Relaxed structures: In2AlGaS4

In In2AlGaS4, every S atom was replaced by Se or Te. Each began in the structure of In2AlGaS4, and the atoms and the lattice relaxed within its symmetry.

In2AlGaS4 (C2), relaxed in AM05 (SIESTA) (doubtful: it relaxed to a cell whose proportions differ from the given one's by over 8%):
{"group": "C2", "cell": {"a": 11.042, "b": 5.921, "c": 7.758, "beta": 114.06}, "sites": [["Al", "2a", 0, 0.9551, 0], ["Ga", "2a", 0, 0.4604, 0], ["In", "4c", 0.1609, 0.0074, 0.6689], ["S", "4c", 0.0639, 0.7117, 0.2483], ["S", "4c", 0.1633, 0.2055, 0.0189]]}

In2AlGaSe4 (C2), relaxed in PBEsol (our DFT code):
{"group": "C2", "cell": {"a": 11.244, "b": 6.067, "c": 7.077, "beta": 114.93}, "sites": [["Al", "2a", 0, 0.9317, 0], ["Ga", "2a", 0, 0.4314, 0], ["In", "4c", 0.1637, 0.0837, 0.6305], ["Se", "4c", 0.0544, 0.6849, 0.2895], ["Se", "4c", 0.1808, 0.1821, 0.0607]]}

In2AlGaSe4 (C2), relaxed in LDA (GPAW):
{"group": "C2", "cell": {"a": 11.192, "b": 5.974, "c": 6.798, "beta": 116.52}, "sites": [["Al", "2a", 0, 0.9226, 0], ["Ga", "2a", 0, 0.4206, 0], ["In", "4c", 0.1603, 0.1143, 0.6132], ["Se", "4c", 0.0588, 0.6756, 0.3051], ["Se", "4c", 0.1835, 0.1708, 0.0644]]}

In2AlGaSe4 (C2), relaxed in vdW-DF2 (VASP):
{"group": "C2", "cell": {"a": 12.206, "b": 6.343, "c": 7.426, "beta": 114.86}, "sites": [["Al", "2a", 0, 0.9048, 0], ["Ga", "2a", 0, 0.4053, 0], ["In", "4c", 0.1664, 0.167, 0.6214], ["Se", "4c", 0.0553, 0.6614, 0.2825], ["Se", "4c", 0.1675, 0.1488, 0.0502]]}

In2AlGaSe4 (C2), relaxed in r2SCAN (our DFT code):
{"group": "C2", "cell": {"a": 11.563, "b": 6.113, "c": 7.267, "beta": 114.84}, "sites": [["Al", "2a", 0, 0.9252, 0], ["Ga", "2a", 0, 0.4262, 0], ["In", "4c", 0.1646, 0.1029, 0.6352], ["Se", "4c", 0.0559, 0.6784, 0.2805], ["Se", "4c", 0.1731, 0.1752, 0.0526]]}

In2AlGaSe4 (C2), relaxed in AM05 (SIESTA) (doubtful: it relaxed to a cell whose proportions differ from the given one's by over 8%):
{"group": "C2", "cell": {"a": 11.484, "b": 6.2, "c": 7.981, "beta": 115.65}, "sites": [["Al", "2a", 0, 0.952, 0], ["Ga", "2a", 0, 0.4572, 0], ["In", "4c", 0.1579, 0.0163, 0.6624], ["Se", "4c", 0.0687, 0.7083, 0.2617], ["Se", "4c", 0.1698, 0.2031, 0.0241]]}

In2AlGaTe4 (C2), relaxed in PBEsol (our DFT code):
{"group": "C2", "cell": {"a": 11.803, "b": 6.489, "c": 7.547, "beta": 117.11}, "sites": [["Al", "2a", 0, 0.9333, 0], ["Ga", "2a", 0, 0.4336, 0], ["In", "4c", 0.1563, 0.0774, 0.6308], ["Te", "4c", 0.0659, 0.6863, 0.3074], ["Te", "4c", 0.1925, 0.1852, 0.0639]]}

In2AlGaTe4 (C2), relaxed in LDA (GPAW):
{"group": "C2", "cell": {"a": 11.769, "b": 6.325, "c": 7.29, "beta": 118.66}, "sites": [["Al", "2a", 0, 0.9234, 0], ["Ga", "2a", 0, 0.4236, 0], ["In", "4c", 0.1525, 0.1077, 0.6143], ["Te", "4c", 0.0706, 0.6759, 0.3242], ["Te", "4c", 0.1947, 0.1752, 0.0661]]}

In2AlGaTe4 (C2), relaxed in vdW-DF2 (VASP):
{"group": "C2", "cell": {"a": 13.027, "b": 6.851, "c": 7.805, "beta": 116.67}, "sites": [["Al", "2a", 0, 0.9078, 0], ["Ga", "2a", 0, 0.4084, 0], ["In", "4c", 0.1566, 0.1566, 0.5962], ["Te", "4c", 0.0669, 0.6635, 0.3038], ["Te", "4c", 0.1727, 0.154, 0.0431]]}

In2AlGaTe4 (C2), relaxed in r2SCAN (our DFT code):
{"group": "C2", "cell": {"a": 12.251, "b": 6.629, "c": 7.906, "beta": 117.65}, "sites": [["Al", "2a", 0, 0.937, 0], ["Ga", "2a", 0, 0.4389, 0], ["In", "4c", 0.1578, 0.0647, 0.6408], ["Te", "4c", 0.0681, 0.6899, 0.2915], ["Te", "4c", 0.1812, 0.1898, 0.0519]]}

In2AlGaTe4 (C2), relaxed in AM05 (SIESTA):
{"group": "C2", "cell": {"a": 11.948, "b": 6.672, "c": 8.208, "beta": 117.02}, "sites": [["Al", "2a", 0, 0.9488, 0], ["Ga", "2a", 0, 0.4532, 0], ["In", "4c", 0.1538, 0.0255, 0.651], ["Te", "4c", 0.0741, 0.7046, 0.2832], ["Te", "4c", 0.1819, 0.2012, 0.0325]]}

In2AlGaSe4 (C2), held on the lattice of In2AlGaS4, relaxed in PBEsol (our DFT code):
{"group": "C2", "cell": {"a": 10.722, "b": 5.864, "c": 7.071, "beta": 111.8}, "sites": [["Al", "2a", 0, 0.9248, 0], ["Ga", "2a", 0, 0.4272, 0], ["In", "4c", 0.1644, 0.1007, 0.6304], ["Se", "4c", 0.0451, 0.6795, 0.2883], ["Se", "4c", 0.1888, 0.1762, 0.0641]]}

In2AlGaSe4 (C2), held on the lattice of In2AlGaS4, relaxed in LDA (GPAW):
{"group": "C2", "cell": {"a": 10.534, "b": 5.805, "c": 6.69, "beta": 112.35}, "sites": [["Al", "2a", 0, 0.9193, 0], ["Ga", "2a", 0, 0.4201, 0], ["In", "4c", 0.1616, 0.1201, 0.6162], ["Se", "4c", 0.0498, 0.674, 0.3042], ["Se", "4c", 0.1933, 0.1685, 0.0729]]}

In2AlGaSe4 (C2), held on the lattice of In2AlGaS4, relaxed in vdW-DF2 (VASP):
{"group": "C2", "cell": {"a": 11.646, "b": 6.043, "c": 7.243, "beta": 112.23}, "sites": [["Al", "2a", 0, 0.9059, 0], ["Ga", "2a", 0, 0.4076, 0], ["In", "4c", 0.1671, 0.1616, 0.6187], ["Se", "4c", 0.0457, 0.6633, 0.2881], ["Se", "4c", 0.1774, 0.1507, 0.0605]]}

In2AlGaSe4 (C2), held on the lattice of In2AlGaS4, relaxed in r2SCAN (our DFT code) (doubtful: this method may have relaxed the cell to another structure than the given one):
{"group": "C2", "cell": {"a": 10.778, "b": 5.897, "c": 7.057, "beta": 107.88}, "sites": [["Al", "2a", 0, 0.9072, 0], ["Ga", "2a", 0, 0.4132, 0], ["In", "4c", 0.1677, 0.1506, 0.6247], ["Se", "4c", 0.0411, 0.663, 0.2812], ["Se", "4c", 0.1808, 0.1584, 0.0497]]}

In2AlGaSe4 (C2), held on the lattice of In2AlGaS4, relaxed in AM05 (SIESTA) (doubtful: it relaxed to a cell whose proportions differ from the given one's by over 8%):
{"group": "C2", "cell": {"a": 11.041, "b": 5.921, "c": 7.756, "beta": 114.07}, "sites": [["Al", "2a", 0, 0.9369, 0], ["Ga", "2a", 0, 0.4411, 0], ["In", "4c", 0.16, 0.0615, 0.6539], ["Se", "4c", 0.0555, 0.694, 0.2703], ["Se", "4c", 0.1834, 0.1878, 0.0457]]}
